Relaxed structures: LaAlO3

One point defect at a time was put into LaAlO3: O vacancy; La vacancy. The perfect cell has 40 atoms. Its lattice was held, and the atoms relaxed.

A neutral O vacancy in LaAlO3 (R-3c), 40-atom cell, relaxed in PBE (VASP):
39
Lattice="-5.4109 3.124 -4.3956 5.4109 3.124 -4.3956 0 -6.248 -4.3956" pbc="T T T"
O -1.239 -2.178 -9.912
La -0.002 -0.002 -9.904
O 2.5 0.02 -9.914
O -1.278 2.197 -9.891
Al -2.7 1.552 -8.786
Al 2.708 1.559 -8.786
O -1.47 -3.738 -7.721
O 3.951 -3.745 -7.708
O -5.208 -1.58 -7.663
La -2.71 -1.569 -7.692
O 0.184 -1.567 -7.676
La 2.7 -1.56 -7.688
O -1.446 0.62 -7.692
O 3.968 0.601 -7.709
O 1.273 0.92 -7.674
O -2.545 3.124 -7.711
La -0.001 3.123 -7.692
O 1.24 5.272 -7.692
Al -0.011 0 -6.598
Al 5.406 0.003 -6.596
Al 2.711 4.682 -6.587
O -1.237 -5.266 -5.494
La 0.014 -3.099 -5.494
O 2.527 -3.115 -5.503
O -1.256 -0.932 -5.486
O -3.972 -0.6 -5.472
La 2.696 1.546 -5.494
La -2.706 1.56 -5.48
O -0.164 1.553 -5.494
O 5.216 1.574 -5.514
O -3.938 3.737 -5.471
O 1.46 3.742 -5.474
Al 0.005 3.121 -4.393
O 1.256 -2.186 -3.313
O -2.514 -0.013 -3.281
La 0.005 -0.004 -3.301
O 1.242 2.175 -3.28
Al 2.701 1.563 -2.203
Al -0.006 0.003 -0.006

A neutral La vacancy in LaAlO3 (R-3c), 40-atom cell, spin-polarized, relaxed in PBE (VASP):
{"group": "R32", "cell": {"a": 10.822, "c": 13.187}, "sites": [["Al", "6c", 0, 0, 0.2548], ["Al", "18f", 0.0058, 0.5026, 0.2486], ["La", "3a", 0, 0, 0], ["La", "9d", 0, 0.5003, 0], ["La", "9e", 0, 0.5006, 0.5], ["O", "9d", 0, 0.2421, 0], ["O", "9d", 0, 0.7447, 0], ["O", "9e", 0, 0.2637, 0.5], ["O", "9e", 0, 0.7462, 0.5], ["O", "18f", 0.077, 0.9111, 0.1659], ["O", "18f", 0.0794, 0.1727, 0.6725]]}
